Relaxed structures: CsGaBr4

One point defect at a time was put into CsGaBr4: Ga vacancy; Br vacancy (site 1 of 3); Cs vacancy. The perfect cell has 24 atoms. Its lattice was held, and the atoms relaxed.

CsGaBr4 (Pnma), relaxed in PBEsol:
{"group": "Pnma", "cell": {"a": 12.15, "b": 7.4, "c": 10.07}, "sites": [["Br", "4c", 0.1063, 0.75, 0.3939], ["Br", "4c", 0.211, 0.25, 0.5436], ["Br", "8d", 0.0889, 0.504, 0.8368], ["Cs", "4c", 0.1811, 0.25, 0.1641], ["Ga", "4c", 0.0689, 0.25, 0.699]]}

A neutral Ga vacancy in CsGaBr4 (Pnma), 24-atom cell, spin-polarized, relaxed in PBEsol:
23
Lattice="0 7.4 0 0 0 10.0695 12.1498 0 0" pbc="T T T"
Br 4.08 5.55 0.332
Cs 2.276 1.85 1.062
Br 11.09 0.049 1.723
Br 11.09 3.651 1.723
Br 7.714 5.55 1.764
Ga 5.429 5.55 2.218
Ga 11.558 5.55 3.04
Cs 8.265 1.85 3.424
Br 4.936 0.064 3.502
Br 4.936 3.636 3.502
Br 1.668 5.55 3.57
Br 10.153 5.55 4.891
Br 0.474 1.85 5.429
Br 10.534 1.85 6.377
Br 7.447 3.735 6.628
Cs 3.97 5.55 6.646
Br 7.447 7.365 6.628
Ga 6.799 1.85 7.871
Br 4.478 1.85 8.081
Br 1.225 4.131 8.428
Br 1.225 6.969 8.428
Cs 10.11 5.55 8.71
Br 8.052 1.85 9.833

A neutral Br vacancy (site 1 of 3) in CsGaBr4 (Pnma), 24-atom cell, spin-polarized, relaxed in PBEsol:
23
Lattice="0 7.4 0 0 0 10.0695 12.1498 0 0" pbc="T T T"
Br 3.599 5.55 0.479
Cs 2.275 1.85 1.292
Br 7.374 5.55 1.412
Br 11.101 0.034 1.618
Br 11.101 3.666 1.618
Ga 5.188 5.55 2.193
Ga 11.389 5.55 2.997
Br 4.836 0.054 3.532
Cs 8.313 1.85 3.511
Br 4.836 3.646 3.532
Br 1.379 5.55 3.908
Br 9.725 5.55 4.628
Br 10.58 1.85 6.436
Br 7.272 3.753 6.658
Br 7.272 7.347 6.658
Cs 4.016 5.55 6.801
Ga 0.79 1.85 6.854
Ga 6.843 1.85 7.965
Br 1.206 3.749 8.311
Br 1.206 7.351 8.311
Br 4.548 1.85 8.419
Cs 10.117 5.55 8.413
Br 8.242 1.85 9.816

A neutral Cs vacancy in CsGaBr4 (Pnma), 24-atom cell, spin-polarized, relaxed in PBEsol:
23
Lattice="0 7.4 0 0 0 10.0695 12.1498 0 0" pbc="T T T"
Br 4.142 5.55 0.024
Br 7.716 5.55 1.431
Br 11.137 0.045 1.776
Br 11.137 3.655 1.776
Ga 5.451 5.55 1.971
Ga 11.279 5.55 3.122
Br 4.944 0.034 3.266
Br 4.944 3.666 3.266
Cs 8.265 1.85 3.524
Br 1.267 5.55 4.133
Br 1.673 1.85 4.661
Br 9.646 5.55 4.788
Cs 4.027 5.55 6.388
Br 10.449 1.85 6.522
Ga 0.616 1.85 6.751
Br 7.121 3.722 6.895
Br 7.121 7.378 6.895
Br 1.249 3.737 7.992
Br 1.249 7.362 7.992
Ga 6.843 1.85 8.295
Cs 10.07 5.55 8.581
Br 4.717 1.85 9.239
Br 8.543 1.85 9.888
